Relaxed structures: Co5Ga4Al

Films of Co5Ga4Al were cut with (110) or (101) faces. Each has the bulk's composition, and bare surfaces. Indices refer to the conventional cell of the ordered crystal (P4/mmm). On the cubic axes of the simpler crystal in which Al and Ga aren't told apart, (110) is of the type {110} and (101) is of the type {510}. The in-plane lattice was held at the bulk's, and all atoms relaxed.

The (110) surface of Co5Ga4Al (P4/mmm), 8.0 Å film, relaxed in r2SCAN:
40
Lattice="14.1874 0 0 0 4.0181 0 0 0 19.0215" pbc="T T F"
Ga 1.416 0 6.315
Ga 4.257 0 6.311
Ga 9.93 0 6.311
Ga 12.771 0 6.315
Al 7.094 0 6.456
Co 0 2.009 6.599
Co 2.835 2.009 6.6
Co 5.652 2.009 6.593
Co 8.535 2.009 6.593
Co 11.352 2.009 6.6
Co 0 0 8.524
Co 2.845 0 8.522
Co 5.678 0 8.526
Co 8.509 0 8.526
Co 11.342 0 8.522
Ga 1.42 2.009 8.51
Ga 4.264 2.009 8.508
Al 7.094 2.009 8.504
Ga 9.924 2.009 8.508
Ga 12.768 2.009 8.51
Ga 1.42 0 10.511
Ga 4.264 0 10.513
Al 7.094 0 10.517
Ga 9.924 0 10.513
Ga 12.768 0 10.511
Co 0 2.009 10.498
Co 2.845 2.009 10.499
Co 5.678 2.009 10.495
Co 8.509 2.009 10.495
Co 11.342 2.009 10.499
Co 0 0 12.423
Co 2.835 0 12.422
Co 5.652 0 12.428
Co 8.535 0 12.428
Co 11.352 0 12.422
Al 7.094 2.009 12.565
Ga 1.416 2.009 12.706
Ga 4.257 2.009 12.711
Ga 9.93 2.009 12.711
Ga 12.771 2.009 12.706
